Relaxed structures: PbGe2Br6

One point defect at a time was put into PbGe2Br6: Pb-on-Ge antisite; Ge-on-Pb antisite; Ge interstitial. The perfect cell has 36 atoms. Its lattice was held, and the atoms relaxed.

A neutral Pb-on-Ge antisite in PbGe2Br6 (R-3m), 36-atom cell, relaxed in r2SCAN+rVV10 (doubtful: the cells may differ in a second way, such as a distortion that only some of them made, so their differences needn't come from the stated change):
{"group": "R3m", "cell": {"a": 8.19, "c": 57.379}, "sites": [["Br", "3a", 0, 0, 0.2005], ["Br", "3a", 0, 0, 0.3058], ["Br", "3a", 0, 0, 0.4148], ["Br", "3a", 0, 0, 0.5851], ["Br", "3a", 0, 0, 0.6937], ["Br", "3a", 0, 0, 0.8027], ["Br", "9b", 0.004, 0.502, 0.8009], ["Br", "9b", 0.0043, 0.5022, 0.1988], ["Br", "9b", 0.0195, 0.5098, 0.5849], ["Br", "9b", 0.0215, 0.5108, 0.4159], ["Br", "9b", 0.0217, 0.5109, 0.3067], ["Br", "9b", 0.1762, 0.3525, 0.0252], ["Ge", "3a", 0, 0, 0.9429], ["Ge", "9b", 0.1668, 0.3336, 0.3874], ["Ge", "9b", 0.1718, 0.3437, 0.28], ["Pb", "3a", 0, 0, 0.0539], ["Pb", "3a", 0, 0, 0.4987], ["Pb", "9b", 0.168, 0.336, 0.8342]]}

A neutral Pb-on-Ge antisite in PbGe2Br6 (R-3m), 36-atom cell, relaxed in rVV10:
{"group": "R3m", "cell": {"a": 8.343, "c": 56.685}, "sites": [["Br", "3a", 0, 0, 0.2006], ["Br", "3a", 0, 0, 0.3064], ["Br", "3a", 0, 0, 0.4154], ["Br", "3a", 0, 0, 0.5844], ["Br", "3a", 0, 0, 0.6923], ["Br", "3a", 0, 0, 0.8017], ["Br", "9b", 0.0018, 0.5009, 0.3073], ["Br", "9b", 0.0021, 0.501, 0.8005], ["Br", "9b", 0.0022, 0.5011, 0.1998], ["Br", "9b", 0.0025, 0.5013, 0.5846], ["Br", "9b", 0.02, 0.51, 0.4165], ["Br", "9b", 0.1761, 0.3522, 0.0244], ["Ge", "3a", 0, 0, 0.9459], ["Ge", "9b", 0.1667, 0.3334, 0.3871], ["Ge", "9b", 0.1672, 0.3344, 0.2791], ["Pb", "3a", 0, 0, 0.0539], ["Pb", "3a", 0, 0, 0.4995], ["Pb", "9b", 0.1674, 0.3348, 0.834]]}

A neutral Ge-on-Pb antisite in PbGe2Br6 (R-3m), 36-atom cell, relaxed in r2SCAN+rVV10 (doubtful: the cells may differ in a second way, such as a distortion that only some of them made, so their differences needn't come from the stated change):
{"group": "R-3m", "cell": {"a": 8.19, "c": 57.379}, "sites": [["Br", "6c", 0, 0, 0.085], ["Br", "6c", 0, 0, 0.1942], ["Br", "6c", 0, 0, 0.3009], ["Br", "18h", 0.0196, 0.5098, 0.0843], ["Br", "18h", 0.0213, 0.5106, 0.6971], ["Br", "18h", 0.0215, 0.5107, 0.8065], ["Ge", "3a", 0, 0, 0], ["Ge", "6c", 0, 0, 0.4421], ["Ge", "18h", 0.0105, 0.5052, 0.5535], ["Pb", "9e", 0, 0.5, 0]]}

A neutral Ge-on-Pb antisite in PbGe2Br6 (R-3m), 36-atom cell, relaxed in rVV10:
{"group": "R-3m", "cell": {"a": 8.343, "c": 56.685}, "sites": [["Br", "6c", 0, 0, 0.0845], ["Br", "6c", 0, 0, 0.193], ["Br", "6c", 0, 0, 0.3003], ["Br", "18h", 0.0058, 0.5029, 0.8073], ["Br", "18h", 0.0068, 0.5034, 0.0843], ["Br", "18h", 0.0201, 0.51, 0.6979], ["Ge", "3a", 0, 0, 0], ["Ge", "6c", 0, 0, 0.4449], ["Ge", "18h", 0.0028, 0.5014, 0.554], ["Pb", "9e", 0, 0.5, 0]]}

A neutral Ge interstitial in PbGe2Br6 (R-3m), 36-atom cell, relaxed in r2SCAN+rVV10:
{"group": "R3m", "cell": {"a": 8.19, "c": 57.379}, "sites": [["Br", "3a", 0, 0, 0.0832], ["Br", "3a", 0, 0, 0.1934], ["Br", "3a", 0, 0, 0.2974], ["Br", "3a", 0, 0, 0.6951], ["Br", "3a", 0, 0, 0.8053], ["Br", "3a", 0, 0, 0.9137], ["Br", "9b", 0.0438, 0.5219, 0.8063], ["Br", "9b", 0.1696, 0.3393, 0.6332], ["Br", "9b", 0.1698, 0.3395, 0.0312], ["Br", "9b", 0.1766, 0.3532, 0.2468], ["Br", "9b", 0.177, 0.354, 0.5251], ["Br", "9b", 0.1885, 0.377, 0.4161], ["Ge", "3a", 0, 0, 0.4211], ["Ge", "3a", 0, 0, 0.4695], ["Ge", "3a", 0, 0, 0.555], ["Ge", "9b", 0, 0.5, 0.4444], ["Ge", "9b", 0.0105, 0.5053, 0.5521], ["Pb", "3a", 0, 0, 0.0008], ["Pb", "9b", 0.0042, 0.5021, 0.9973]]}

A neutral Ge interstitial in PbGe2Br6 (R-3m), 36-atom cell, relaxed in rVV10:
{"group": "R3m", "cell": {"a": 8.343, "c": 56.685}, "sites": [["Br", "3a", 0, 0, 0.0825], ["Br", "3a", 0, 0, 0.1932], ["Br", "3a", 0, 0, 0.2971], ["Br", "3a", 0, 0, 0.6957], ["Br", "3a", 0, 0, 0.8066], ["Br", "3a", 0, 0, 0.9148], ["Br", "9b", 0.0435, 0.5217, 0.8074], ["Br", "9b", 0.169, 0.338, 0.6321], ["Br", "9b", 0.1691, 0.3382, 0.0314], ["Br", "9b", 0.1697, 0.3393, 0.5246], ["Br", "9b", 0.1704, 0.3408, 0.2473], ["Br", "9b", 0.1883, 0.3765, 0.4153], ["Ge", "3a", 0, 0, 0.4203], ["Ge", "3a", 0, 0, 0.4703], ["Ge", "3a", 0, 0, 0.5523], ["Ge", "9b", 0, 0.5, 0.4446], ["Ge", "9b", 0.003, 0.5015, 0.5532], ["Pb", "3a", 0, 0, 0.9999], ["Pb", "9b", 0.003, 0.5015, 0.9973]]}
